Orthorhombic HfZr2CN2 from first principles

HfZr2CN2 was built from Zr3CN2 (I4/mmm; itself made from ZrN by substitution) by replacing 33.3% of the Zr by Hf in an ordered pattern.

How was it computed?
Structure relaxed by PBE in the program VASP. Relaxed separately: the machine-learned potential PET-MAD-S 1.6.

Computing times, on virtual CPUs of a shared server
Method | k-points | One run
PBE (VASP) | 7×7×7 | 3.4 min on 4 CPUs
PET-MAD-S 1.6 | n/a | under 1 s on 1 CPU
One run is the wall time to compute the 12-atom cell from scratch, at fixed geometry with those k-points, plus any analysis of its bands, orbitals and charges, which differs between methods.

The density of states is a broadened average over interpolated bands, and can be 20% or more from the value at the Fermi level itself. In a related crystal, the density of states within 0.4 eV of E_F still moved on a denser k-mesh. The formation energy's elemental references include diamond-cubic C.

Where are the atoms?
The crystal is orthorhombic (Cmcm). Its primitive cell in extended XYZ format, in Å:
12
Lattice="-3.2599 3.2599 0 -3.2585 -3.2585 0 -1.6299 1.6299 6.9425" pbc="T T T"
C -4.889 1.631 0.025
C -3.26 3.26 6.917
N -3.26 3.26 2.368
N -3.259 0.001 2.338
N -4.889 1.631 4.575
N -1.63 1.63 4.604
Hf -3.26 3.26 4.658
Hf -4.889 1.631 2.285
Zr -3.259 0.001 4.659
Zr -1.63 1.63 6.94
Zr -3.259 0.001 0.003
Zr -1.63 1.63 2.283

What does the calculation predict?
Formation energy (eV/atom): PBE gives −1.528, PET-MAD-S 1.6 gives −1.712
Volume per atom (Å³): PBE gives 12.29, PET-MAD-S 1.6 gives 12.30
Bulk modulus (GPa): PET-MAD-S 1.6 gives 206
Density of states within 0.4 eV of E_F (states/eV per atom): PBE gives 0.25

It has no band gap in PBE, and the states at the Fermi level are mainly Zr d and Hf d.

What is known of its stability?
At 0 K, PET-MAD-S 1.6 finds no imaginary vibration in a supercell of 48 atoms. Its PBE energy of mixing from Zr3CN2 and Hf3CN2 in the I4/mmm structure is +6 meV/atom.